Relaxed structures: In2Al3BAs6

One point defect at a time was put into In2Al3BAs6: Al vacancy (site 1 of 3); In vacancy (site 2 of 2); Al-on-In antisite (site 2 of 2). The perfect cell has 36 atoms. Its lattice was held, and the atoms relaxed.

In2Al3BAs6 (Cm), relaxed in r2SCAN (our DFT code):
{"group": "Cm", "cell": {"a": 13.367, "b": 4.002, "c": 11.424, "beta": 115.66}, "sites": [["Al", "2a", 0.0061, 0, 0.0077], ["Al", "2a", 0.1683, 0.5, 0.8332], ["Al", "2a", 0.3294, 0, 0.6609], ["As", "2a", 0.0009, 0.5, 0.6359], ["As", "2a", 0.021, 0.5, 0.146], ["As", "2a", 0.1612, 0, 0.9486], ["As", "2a", 0.17, 0, 0.4331], ["As", "2a", 0.3086, 0.5, 0.2982], ["As", "2a", 0.334, 0.5, 0.7934], ["B", "2a", 0.1657, 0.5, 0.3269], ["In", "2a", 0.002, 0, 0.4956], ["In", "2a", 0.3327, 0, 0.1705]]}

In2Al3BAs6 (Cm), relaxed in PBEsol (our DFT code):
{"group": "Cm", "cell": {"a": 13.329, "b": 3.988, "c": 11.397, "beta": 115.66}, "sites": [["Al", "2a", 0.0061, 0, 0.0086], ["Al", "2a", 0.1689, 0.5, 0.8331], ["Al", "2a", 0.3287, 0, 0.6597], ["As", "2a", 0.0011, 0.5, 0.6352], ["As", "2a", 0.0214, 0.5, 0.1477], ["As", "2a", 0.1612, 0, 0.9489], ["As", "2a", 0.1697, 0, 0.4313], ["As", "2a", 0.3079, 0.5, 0.2986], ["As", "2a", 0.3347, 0.5, 0.7933], ["B", "2a", 0.1654, 0.5, 0.3278], ["In", "2a", 0.0022, 0, 0.4949], ["In", "2a", 0.3327, 0, 0.1709]]}

In2Al3BAs6 (Cm), relaxed in LDA (CP2K):
{"group": "Cm", "cell": {"a": 13.234, "b": 3.962, "c": 11.31, "beta": 115.65}, "sites": [["Al", "2a", 0.0062, 0, 0.0087], ["Al", "2a", 0.1689, 0.5, 0.8332], ["Al", "2a", 0.3288, 0, 0.6599], ["As", "2a", 0.0012, 0.5, 0.6358], ["As", "2a", 0.0214, 0.5, 0.1472], ["As", "2a", 0.1609, 0, 0.9484], ["As", "2a", 0.17, 0, 0.4318], ["As", "2a", 0.308, 0.5, 0.2984], ["As", "2a", 0.3345, 0.5, 0.7933], ["B", "2a", 0.1654, 0.5, 0.3279], ["In", "2a", 0.0021, 0, 0.4949], ["In", "2a", 0.3326, 0, 0.1707]]}

A neutral Al vacancy (site 1 of 3) in In2Al3BAs6 (Cm), 36-atom cell, relaxed in r2SCAN (our DFT code):
35
Lattice="6.6835 -6.0034 -0.0278 6.6835 6.0034 -0.0278 -4.9037 0 10.3183" pbc="T T T"
As 4.237 -2.012 0.512
As 11.344 0 0.474
As 4.237 2.012 0.512
Al 10.328 -1.907 1.605
Al 10.328 1.907 1.605
Al 3.551 0 1.701
As 7.899 -2.002 2.069
As 7.899 2.002 2.069
As 1.193 0 2.279
Al 7.309 0 3.423
Al 0.606 -2.01 3.494
Al 0.606 2.01 3.494
As 4.863 -3.984 3.725
As 4.892 0 3.715
As 4.863 3.984 3.725
In 4.156 -1.981 5.175
In 10.889 0 5.155
In 4.156 1.981 5.175
As 1.62 -1.978 5.847
As 8.314 0 5.782
As 1.62 1.978 5.847
B 7.83 -1.959 6.907
B 1.177 0 6.94
B 7.83 1.959 6.907
As 5.785 -1.962 7.2
As 5.785 1.962 7.2
As -0.872 0 7.254
In 4.799 -3.993 8.517
In 4.799 3.993 8.517
As 2.185 -4.009 8.727
In 4.919 0 8.694
As 2.185 4.009 8.727
As 2.239 0 8.795
Al 1.698 -2.037 10.207
Al 1.698 2.037 10.207

A neutral Al vacancy (site 1 of 3) in In2Al3BAs6 (Cm), 36-atom cell, relaxed in PBEsol (our DFT code):
35
Lattice="6.6645 -5.9818 -0.0287 6.6645 5.9818 -0.0287 -4.8912 0 10.2941" pbc="T T T"
As 11.445 0 0.44
As 4.233 -2.006 0.509
As 4.233 2.006 0.509
Al 10.312 -1.873 1.58
Al 10.312 1.873 1.58
Al 3.478 0 1.681
As 7.884 -1.994 2.063
As 1.081 0 2.135
As 7.884 1.994 2.063
Al 7.285 0 3.419
Al 0.645 -1.975 3.491
Al 0.645 1.975 3.491
As 4.867 -3.968 3.708
As 4.848 0 3.689
As 4.867 3.968 3.708
In 4.129 -1.976 5.172
In -2.471 0 5.207
In 4.129 1.976 5.172
As 8.281 0 5.781
As 1.602 -1.986 5.861
As 1.602 1.986 5.861
B 7.821 -1.973 6.89
B 1.185 0 6.929
B 7.821 1.973 6.89
As 5.775 -1.957 7.181
As -0.86 0 7.248
As 5.775 1.957 7.181
In 4.748 -3.974 8.511
In 4.748 3.974 8.511
In 4.908 0 8.697
As 2.137 -4.097 8.754
As 2.235 0 8.778
As 2.137 4.097 8.754
Al 1.71 -2.054 10.167
Al 1.71 2.054 10.167

A neutral Al vacancy (site 1 of 3) in In2Al3BAs6 (Cm), 36-atom cell, relaxed in LDA (CP2K):
35
Lattice="6.6168 -5.9432 -0.0272 6.6168 5.9432 -0.0272 -4.8543 0 10.2148" pbc="T T T"
As 11.374 0 0.439
As 4.205 -1.992 0.511
As 4.205 1.992 0.511
Al 10.242 -1.862 1.565
Al 10.242 1.862 1.565
Al 3.448 0 1.666
As 7.832 -1.981 2.05
As 7.832 1.981 2.05
As 1.068 0 2.11
Al 7.232 0 3.393
Al 0.643 -1.96 3.463
Al 0.643 1.96 3.463
As 4.837 -3.943 3.674
As 4.813 0 3.654
As 4.837 3.943 3.674
In 4.103 -1.964 5.132
In 4.103 1.964 5.132
In -2.453 0 5.165
As 8.22 0 5.736
As 1.592 -1.975 5.812
As 1.592 1.975 5.812
B 7.766 -1.961 6.842
B 7.766 1.961 6.842
B 1.18 0 6.876
As 5.732 -1.948 7.131
As 5.732 1.948 7.131
As -0.855 0 7.192
In 4.711 -3.953 8.45
In 4.711 3.953 8.45
In 4.875 0 8.631
As 2.116 -4.078 8.7
As 2.22 0 8.718
As 2.116 4.078 8.7
Al 1.7 -2.041 10.091
Al 1.7 2.041 10.091

A neutral In vacancy (site 2 of 2) in In2Al3BAs6 (Cm), 36-atom cell, relaxed in r2SCAN (our DFT code):
35
Lattice="6.6835 -6.0034 -0.0278 6.6835 6.0034 -0.0278 -4.9037 0 10.3183" pbc="T T T"
As 10.911 0 0.279
As 4.291 -2.013 0.512
As 4.291 2.013 0.512
Al 10.299 -1.953 1.619
Al 10.299 1.953 1.619
Al 3.571 0 1.668
As 7.879 -1.989 2.056
As 1.166 0 2.144
As 7.879 1.989 2.056
Al 7.287 0 3.437
Al 0.619 -2.038 3.482
Al 0.619 2.038 3.482
As 4.876 -3.963 3.748
As 4.84 0 3.731
As 4.876 3.963 3.748
In -2.444 0 5.203
In 4.178 -1.961 5.297
In 4.178 1.961 5.297
As 8.362 0 5.768
As 1.57 -2.041 5.851
As 1.57 2.041 5.851
B 7.841 -1.883 6.903
B 7.841 1.883 6.903
B 1.144 0 7.007
As -0.902 0 7.289
As 5.823 -1.582 7.36
As 5.823 1.582 7.36
In 4.863 -3.84 8.517
In 4.863 3.84 8.517
As 2.392 0 8.702
As 2.229 -3.997 8.778
As 2.229 3.997 8.778
Al 1.749 -1.913 10.126
Al 1.749 1.913 10.126
Al 8.411 0 10.17

A neutral In vacancy (site 2 of 2) in In2Al3BAs6 (Cm), 36-atom cell, relaxed in PBEsol (our DFT code):
35
Lattice="6.6645 -5.9818 -0.0287 6.6645 5.9818 -0.0287 -4.8912 0 10.2941" pbc="T T T"
As 10.836 0 0.149
As 4.286 -2.005 0.508
As 4.286 2.005 0.508
Al 10.277 -1.921 1.591
Al 10.277 1.921 1.591
Al 3.541 0 1.672
As 7.856 -1.977 2.041
As 7.856 1.977 2.041
As 1.137 0 2.145
Al 7.262 0 3.44
Al 0.623 -2.041 3.487
Al 0.623 2.041 3.487
As 4.855 -3.934 3.738
As 4.811 0 3.748
As 4.855 3.934 3.738
In -2.436 0 5.187
In 4.162 -1.962 5.329
In 4.162 1.962 5.329
As 8.333 0 5.77
As 1.553 -2.045 5.864
As 1.553 2.045 5.864
B 7.816 -1.883 6.887
B 7.816 1.883 6.887
B 1.15 0 6.98
As -0.886 0 7.265
As 5.811 -1.532 7.393
As 5.811 1.532 7.393
In 4.852 -3.828 8.482
In 4.852 3.828 8.482
As 2.439 0 8.636
As 2.224 -3.98 8.746
As 2.224 3.98 8.746
Al 1.755 -1.891 10.083
Al 8.378 0 10.14
Al 1.755 1.891 10.083

A neutral In vacancy (site 2 of 2) in In2Al3BAs6 (Cm), 36-atom cell, relaxed in LDA (CP2K):
35
Lattice="6.6168 -5.9432 -0.0272 6.6168 5.9432 -0.0272 -4.8543 0 10.2148" pbc="T T T"
As 10.758 0 0.151
As 4.258 -1.99 0.506
As 4.258 1.99 0.506
Al 10.202 -1.912 1.576
Al 10.202 1.912 1.576
Al 3.517 0 1.658
As 7.802 -1.965 2.028
As 7.802 1.965 2.028
As 1.133 0 2.129
Al 7.212 0 3.414
Al 0.619 -2.027 3.46
Al 0.619 2.027 3.46
As 4.822 -3.908 3.704
As 4.778 0 3.719
As 4.822 3.908 3.704
In -2.419 0 5.145
In 4.137 -1.951 5.294
In 4.137 1.951 5.294
As 8.271 0 5.725
As 1.543 -2.03 5.815
As 1.543 2.03 5.815
B 7.756 -1.871 6.837
B 7.756 1.871 6.837
B 1.147 0 6.924
As -0.878 0 7.207
As 5.764 -1.514 7.35
As 5.764 1.514 7.35
In 4.817 -3.806 8.415
In 4.817 3.806 8.415
As 2.429 0 8.574
As 2.207 -3.955 8.684
As 2.207 3.955 8.684
Al 1.747 -1.879 10.005
Al 1.747 1.879 10.005
Al 8.32 0 10.066

A neutral Al-on-In antisite (site 2 of 2) in In2Al3BAs6 (Cm), 36-atom cell, relaxed in r2SCAN (our DFT code):
36
Lattice="6.6835 -6.0034 -0.0278 6.6835 6.0034 -0.0278 -4.9037 0 10.3183" pbc="T T T"
As 10.88 0 0.367
As 4.301 -1.991 0.504
As 4.301 1.991 0.504
Al 10.305 -1.996 1.65
Al 3.607 0 1.698
Al 10.305 1.996 1.65
As 7.895 -2.005 2.095
As 1.186 0 2.117
As 7.895 2.005 2.095
Al 0.61 -2.002 3.491
Al 7.293 0 3.46
Al 0.61 2.002 3.491
As 4.876 -4.004 3.728
As 4.868 0 3.736
As 4.876 4.004 3.728
In 4.173 -2.003 5.196
In 10.883 0 5.168
In 4.173 2.003 5.196
As 1.61 -2.017 5.837
As 8.313 0 5.809
As 1.61 2.017 5.837
B 7.824 -1.972 6.915
B 1.202 0 6.937
B 7.824 1.972 6.915
As 5.76 -1.911 7.265
As -0.855 0 7.255
As 5.76 1.911 7.265
In 4.852 -3.985 8.523
Al 4.898 0 8.5
In 4.852 3.985 8.523
As 2.209 -4.008 8.789
As 2.364 0 8.751
As 2.209 4.008 8.789
Al 1.77 -1.982 10.196
Al 8.384 0 10.179
Al 1.77 1.982 10.196

A neutral Al-on-In antisite (site 2 of 2) in In2Al3BAs6 (Cm), 36-atom cell, relaxed in PBEsol (our DFT code):
36
Lattice="6.6645 -5.9818 -0.0287 6.6645 5.9818 -0.0287 -4.8912 0 10.2941" pbc="T T T"
As 10.845 0 0.361
As 4.291 -1.983 0.5
As 4.291 1.983 0.5
Al 10.27 -1.989 1.646
Al 10.27 1.989 1.646
Al 3.587 0 1.695
As 7.864 -1.998 2.09
As 1.171 0 2.111
As 7.864 1.998 2.09
Al 0.61 -1.995 3.494
Al 7.275 0 3.461
Al 0.61 1.995 3.494
As 4.857 -3.989 3.726
As 4.848 0 3.733
As 4.857 3.989 3.726
In 4.156 -1.996 5.193
In 10.846 0 5.164
In 4.156 1.996 5.193
As 1.601 -2.009 5.841
As 8.285 0 5.81
As 1.601 2.009 5.841
B 7.81 -1.97 6.887
B 1.202 0 6.913
B 7.81 1.97 6.887
As 5.758 -1.907 7.241
As -0.845 0 7.237
As 5.758 1.907 7.241
In 4.838 -3.97 8.499
Al 4.882 0 8.469
In 4.838 3.97 8.499
As 2.356 0 8.71
As 2.204 -3.993 8.751
As 2.204 3.993 8.751
Al 8.36 0 10.145
Al 1.769 -1.974 10.162
Al 1.769 1.974 10.162

A neutral Al-on-In antisite (site 2 of 2) in In2Al3BAs6 (Cm), 36-atom cell, relaxed in LDA (CP2K):
36
Lattice="6.6168 -5.9432 -0.0272 6.6168 5.9432 -0.0272 -4.8543 0 10.2148" pbc="T T T"
As 10.768 0 0.36
As 4.26 -1.971 0.502
As 4.26 1.971 0.502
Al 10.196 -1.975 1.634
Al 10.196 1.975 1.634
Al 3.561 0 1.681
As 7.81 -1.985 2.076
As 1.166 0 2.097
As 7.81 1.985 2.076
Al 7.223 0 3.435
Al 0.607 -1.983 3.467
Al 0.607 1.983 3.467
As 4.825 -3.964 3.693
As 4.815 0 3.701
As 4.825 3.964 3.693
In 4.128 -1.984 5.152
In -2.463 0 5.18
In 4.128 1.984 5.152
As 1.591 -1.996 5.793
As 8.226 0 5.763
As 1.591 1.996 5.793
B 7.755 -1.957 6.835
B 7.755 1.957 6.835
B 1.197 0 6.861
As 5.714 -1.892 7.19
As -0.839 0 7.182
As 5.714 1.892 7.19
In 4.805 -3.945 8.435
Al 4.849 0 8.406
In 4.805 3.945 8.435
As 2.189 -3.968 8.69
As 2.343 0 8.651
As 2.189 3.968 8.69
Al 1.756 -1.962 10.085
Al 8.302 0 10.07
Al 1.756 1.962 10.085
